Relaxed structures: BaPbCdO2Br2

In BaPbCdO2Br2, every Ba atom was replaced by Ca or Sr. Each began in the structure of BaPbCdO2Br2, and the atoms and the lattice relaxed within its symmetry.

BaPbCdO2Br2 (Cm), relaxed in HSE06 (our DFT code):
{"group": "Cm", "cell": {"a": 12.434, "b": 4.094, "c": 8.059, "beta": 121.11}, "sites": [["Ba", "2a", 0.4933, 0.5, 0.9906], ["Br", "2a", 0.1118, 0.5, 0.4015], ["Br", "2a", 0.2355, 0.5, 0.0377], ["Cd", "2a", 0.1775, 0, 0.725], ["O", "2a", 0.3645, 0, 0.7961], ["O", "2a", 0.4936, 0.5, 0.666], ["Pb", "2a", 0.3835, 0, 0.5338]]}

BaPbCdO2Br2 (Cm), relaxed in PBEsol (our DFT code):
{"group": "Cm", "cell": {"a": 12.288, "b": 4.055, "c": 7.897, "beta": 121.76}, "sites": [["Ba", "2a", 0.496, 0.5, 0.9941], ["Br", "2a", 0.1113, 0.5, 0.4036], ["Br", "2a", 0.2381, 0.5, 0.0442], ["Cd", "2a", 0.1782, 0, 0.7271], ["O", "2a", 0.3666, 0, 0.799], ["O", "2a", 0.491, 0.5, 0.6606], ["Pb", "2a", 0.3785, 0, 0.522]]}

BaPbCdO2Br2 (Cm), relaxed in HSEsol (our DFT code):
{"group": "Cm", "cell": {"a": 12.284, "b": 4.031, "c": 7.911, "beta": 121.65}, "sites": [["Ba", "2a", 0.4961, 0.5, 0.994], ["Br", "2a", 0.1111, 0.5, 0.4041], ["Br", "2a", 0.2374, 0.5, 0.0404], ["Cd", "2a", 0.1778, 0, 0.7262], ["O", "2a", 0.3655, 0, 0.7964], ["O", "2a", 0.4917, 0.5, 0.6624], ["Pb", "2a", 0.3802, 0, 0.5272]]}

BaPbCdO2Br2 (Cm), relaxed in vdW-DF-C09 (SIESTA):
{"group": "Cm", "cell": {"a": 12.27, "b": 4.059, "c": 7.831, "beta": 122.4}, "sites": [["Ba", "2a", 0.4977, 0.5, 0.996], ["Br", "2a", 0.1113, 0.5, 0.4048], ["Br", "2a", 0.2421, 0.5, 0.0534], ["Cd", "2a", 0.1786, 0, 0.7294], ["O", "2a", 0.3679, 0, 0.8004], ["O", "2a", 0.4887, 0.5, 0.6569], ["Pb", "2a", 0.3735, 0, 0.5098]]}

CaPbCdO2Br2 (Cm), relaxed in PBEsol (our DFT code):
{"group": "Cm", "cell": {"a": 12.201, "b": 3.845, "c": 7.611, "beta": 122.68}, "sites": [["Br", "2a", 0.0985, 0.5, 0.3785], ["Br", "2a", 0.2406, 0.5, 0.0584], ["Ca", "2a", 0.4879, 0.5, 0.9667], ["Cd", "2a", 0.185, 0, 0.7399], ["O", "2a", 0.3776, 0, 0.8194], ["O", "2a", 0.4955, 0.5, 0.675], ["Pb", "2a", 0.3746, 0, 0.5128]]}

CaPbCdO2Br2 (Cm), relaxed in r2SCAN (our DFT code):
{"group": "Cm", "cell": {"a": 12.328, "b": 3.881, "c": 7.673, "beta": 122.42}, "sites": [["Br", "2a", 0.0984, 0.5, 0.3767], ["Br", "2a", 0.243, 0.5, 0.0544], ["Ca", "2a", 0.4845, 0.5, 0.9667], ["Cd", "2a", 0.184, 0, 0.7386], ["O", "2a", 0.3758, 0, 0.8166], ["O", "2a", 0.4962, 0.5, 0.6784], ["Pb", "2a", 0.3778, 0, 0.5193]]}

CaPbCdO2Br2 (Cm), relaxed in r2SCAN+rVV10 (our DFT code):
{"group": "Cm", "cell": {"a": 12.241, "b": 3.845, "c": 7.644, "beta": 122.85}, "sites": [["Br", "2a", 0.0956, 0.5, 0.3753], ["Br", "2a", 0.2419, 0.5, 0.0564], ["Ca", "2a", 0.4896, 0.5, 0.9704], ["Cd", "2a", 0.1845, 0, 0.738], ["O", "2a", 0.3776, 0, 0.8187], ["O", "2a", 0.4955, 0.5, 0.6759], ["Pb", "2a", 0.3751, 0, 0.5161]]}

CaPbCdO2Br2 (Cm), relaxed in vdW-DF-C09 (SIESTA):
{"group": "Cm", "cell": {"a": 12.146, "b": 3.843, "c": 7.619, "beta": 123.19}, "sites": [["Br", "2a", 0.0957, 0.5, 0.3752], ["Br", "2a", 0.2409, 0.5, 0.0629], ["Ca", "2a", 0.4922, 0.5, 0.9704], ["Cd", "2a", 0.1859, 0, 0.7399], ["O", "2a", 0.3806, 0, 0.8235], ["O", "2a", 0.4946, 0.5, 0.6737], ["Pb", "2a", 0.3699, 0, 0.505]]}

SrPbCdO2Br2 (Cm), relaxed in PBEsol (our DFT code):
{"group": "Cm", "cell": {"a": 12.212, "b": 3.949, "c": 7.733, "beta": 122.31}, "sites": [["Br", "2a", 0.1026, 0.5, 0.3852], ["Br", "2a", 0.2407, 0.5, 0.0533], ["Cd", "2a", 0.1818, 0, 0.7345], ["O", "2a", 0.3717, 0, 0.8087], ["O", "2a", 0.4933, 0.5, 0.6675], ["Pb", "2a", 0.3763, 0, 0.5173], ["Sr", "2a", 0.4934, 0.5, 0.9841]]}

SrPbCdO2Br2 (Cm), relaxed in r2SCAN (our DFT code):
{"group": "Cm", "cell": {"a": 12.331, "b": 3.978, "c": 7.839, "beta": 122.17}, "sites": [["Br", "2a", 0.1016, 0.5, 0.3842], ["Br", "2a", 0.2401, 0.5, 0.0487], ["Cd", "2a", 0.1813, 0, 0.7328], ["O", "2a", 0.3708, 0, 0.8069], ["O", "2a", 0.4943, 0.5, 0.67], ["Pb", "2a", 0.3787, 0, 0.524], ["Sr", "2a", 0.493, 0.5, 0.9842]]}

SrPbCdO2Br2 (Cm), relaxed in r2SCAN+rVV10 (our DFT code):
{"group": "Cm", "cell": {"a": 12.255, "b": 3.95, "c": 7.783, "beta": 122.64}, "sites": [["Br", "2a", 0.0995, 0.5, 0.3838], ["Br", "2a", 0.2422, 0.5, 0.0518], ["Cd", "2a", 0.1814, 0, 0.7328], ["O", "2a", 0.3719, 0, 0.8077], ["O", "2a", 0.4931, 0.5, 0.6678], ["Pb", "2a", 0.3761, 0, 0.5198], ["Sr", "2a", 0.4956, 0.5, 0.9869]]}

SrPbCdO2Br2 (Cm), relaxed in HSEsol (our DFT code):
{"group": "Cm", "cell": {"a": 12.202, "b": 3.929, "c": 7.73, "beta": 122.22}, "sites": [["Br", "2a", 0.1026, 0.5, 0.3858], ["Br", "2a", 0.24, 0.5, 0.0498], ["Cd", "2a", 0.1815, 0, 0.734], ["O", "2a", 0.3708, 0, 0.8066], ["O", "2a", 0.4937, 0.5, 0.6685], ["Pb", "2a", 0.378, 0, 0.5222], ["Sr", "2a", 0.4931, 0.5, 0.9837]]}

SrPbCdO2Br2 (Cm), relaxed in vdW-DF-C09 (SIESTA):
{"group": "Cm", "cell": {"a": 12.173, "b": 3.952, "c": 7.71, "beta": 122.83}, "sites": [["Br", "2a", 0.1012, 0.5, 0.3847], ["Br", "2a", 0.2436, 0.5, 0.0599], ["Cd", "2a", 0.1823, 0, 0.7354], ["O", "2a", 0.3737, 0, 0.8112], ["O", "2a", 0.4916, 0.5, 0.6655], ["Pb", "2a", 0.3716, 0, 0.5077], ["Sr", "2a", 0.4958, 0.5, 0.9863]]}

SrPbCdO2Br2 (Cm), held on the lattice of BaPbCdO2Br2, relaxed in HSE06 (our DFT code):
{"group": "Cm", "cell": {"a": 12.433, "b": 4.094, "c": 8.059, "beta": 121.11}, "sites": [["Br", "2a", 0.1086, 0.5, 0.3875], ["Br", "2a", 0.2356, 0.5, 0.0357], ["Cd", "2a", 0.1805, 0, 0.734], ["O", "2a", 0.3687, 0, 0.8052], ["O", "2a", 0.4959, 0.5, 0.6764], ["Pb", "2a", 0.3858, 0, 0.5395], ["Sr", "2a", 0.4847, 0.5, 0.9725]]}

SrPbCdO2Br2 (Cm), held on the lattice of BaPbCdO2Br2, relaxed in PBEsol (our DFT code):
{"group": "Cm", "cell": {"a": 12.289, "b": 4.055, "c": 7.897, "beta": 121.76}, "sites": [["Br", "2a", 0.108, 0.5, 0.3893], ["Br", "2a", 0.2367, 0.5, 0.0429], ["Cd", "2a", 0.181, 0, 0.7339], ["O", "2a", 0.3709, 0, 0.8084], ["O", "2a", 0.4939, 0.5, 0.6712], ["Pb", "2a", 0.3812, 0, 0.5281], ["Sr", "2a", 0.4882, 0.5, 0.9769]]}

SrPbCdO2Br2 (Cm), held on the lattice of BaPbCdO2Br2, relaxed in r2SCAN (our DFT code):
{"group": "Cm", "cell": {"a": 12.424, "b": 4.084, "c": 8.036, "beta": 121.67}, "sites": [["Br", "2a", 0.1064, 0.5, 0.3874], ["Br", "2a", 0.2366, 0.5, 0.038], ["Cd", "2a", 0.1804, 0, 0.7323], ["O", "2a", 0.3698, 0, 0.8061], ["O", "2a", 0.4952, 0.5, 0.6747], ["Pb", "2a", 0.3836, 0, 0.5354], ["Sr", "2a", 0.4878, 0.5, 0.9767]]}

SrPbCdO2Br2 (Cm), held on the lattice of BaPbCdO2Br2, relaxed in r2SCAN+rVV10 (our DFT code):
{"group": "Cm", "cell": {"a": 12.353, "b": 4.054, "c": 7.971, "beta": 122.42}, "sites": [["Br", "2a", 0.1039, 0.5, 0.3858], ["Br", "2a", 0.2391, 0.5, 0.0434], ["Cd", "2a", 0.1805, 0, 0.7323], ["O", "2a", 0.3708, 0, 0.8066], ["O", "2a", 0.4939, 0.5, 0.6721], ["Pb", "2a", 0.3804, 0, 0.5301], ["Sr", "2a", 0.4911, 0.5, 0.9804]]}

SrPbCdO2Br2 (Cm), held on the lattice of BaPbCdO2Br2, relaxed in vdW-DF-C09 (SIESTA):
{"group": "Cm", "cell": {"a": 12.27, "b": 4.059, "c": 7.831, "beta": 122.41}, "sites": [["Br", "2a", 0.106, 0.5, 0.3876], ["Br", "2a", 0.2394, 0.5, 0.0521], ["Cd", "2a", 0.1817, 0, 0.735], ["O", "2a", 0.3729, 0, 0.811], ["O", "2a", 0.4923, 0.5, 0.668], ["Pb", "2a", 0.3765, 0, 0.5166], ["Sr", "2a", 0.491, 0.5, 0.9804]]}
